EuAu2Al2 (P4/nmm)

The starting structure is Materials Project mp-13485.

VASP relaxed the atoms and the lattice in PBE+U, with PBE PAW potentials (Al, Eu, Au), a 520 eV cutoff, Gaussian smearing of 0.1 eV, U = 6 eV on Eu f and 4×4×3 k-points along the computed cell's own vectors. The spins are collinear and spin–orbit coupling is left out, so no moment has an orbital part. An atom's moment is the part within a sphere round it, so the atoms' moments needn't add up to the cell's. In a test, a search of spin orders like the one below ended with antiparallel spins for three in four known antiferromagnets, and with parallel ones for seven in eight ferromagnets.

Computing times, on virtual CPUs of a shared server
Method | k-points | Work | Runs | Total CPU time
PBE+U (VASP) | 4×4×3 | 1 cell of 20 atoms, relaxed | 11 | 35 h
A total includes any relaxation, mostly from another method's geometry, and further runs for band edges, spin states, other properties or references, whose cells and meshes can differ.

The PBE+U formation energy is against the pure elements, each relaxed by the same method, and has no fitted corrections. In a test on known compounds, such values lay typically 0.05 eV per atom from measured enthalpies, and over 0.18 in one case of ten. It doesn't show whether the crystal is stable against other compounds.

The crystal is tetragonal (P4/nmm). Its 20-atom cell in JSON:
{"lattice_angstrom": [[-4.4607, -4.4607, 0.0], [-4.4607, 4.4607, 0.0], [0.0, 0.0, -10.7015]], "species": ["Al", "Al", "Al", "Al", "Al", "Al", "Al", "Al", "Eu", "Eu", "Eu", "Eu", "Au", "Au", "Au", "Au", "Au", "Au", "Au", "Au"], "fractional": [[0.75, 0.25, 0.8712], [0.75, 0.75, 0.1288], [0.0, 0.0, 0.5], [0.5, 0.0, 0.5], [0.25, 0.75, 0.8712], [0.25, 0.25, 0.1288], [0.5, 0.5, 0.5], [0.0, 0.5, 0.5], [0.75, 0.25, 0.2501], [0.75, 0.75, 0.7499], [0.25, 0.75, 0.2501], [0.25, 0.25, 0.7499], [0.75, 0.25, 0.6296], [0.75, 0.75, 0.3704], [0.0, 0.0, 0.0], [0.5, 0.0, 0.0], [0.25, 0.75, 0.6296], [0.25, 0.25, 0.3704], [0.5, 0.5, 0.0], [0.0, 0.5, 0.0]]}

Spin moments in μB, in the same order of atoms:
PBE+U: 0.00 0.00 0.00 0.00 0.00 0.00 0.00 0.00 6.72 6.72 −6.72 −6.72 0.00 0.00 0.00 0.00 0.00 0.00 0.00 0.00

Net spin moment of the 20-atom cell: PBE+U gives 0.00 μB
Formation energy: PBE+U gives −0.663 eV/atom
Volume: PBE+U gives 21.29 Å³ per atom

In PBE+U the state given has antiparallel spins that cancel, and no gap or one of under 0.1 eV. Its spins started with sizes of 7 μB on Eu. The cell was doubled to hold this order. The crystal was first relaxed from a start with parallel spins, and two other patterns of signs were then tried at that geometry. The lower lay 3 meV per atom of Eu below the first state, so it was relaxed in its turn and is the one given. The first had parallel spins, with a net moment of 28.54 μB for this cell. So small a difference leaves the true order open. The relaxation kept the symmetry of the atoms and their starting spins. Any distortions of under 0.02 Å were then averaged out.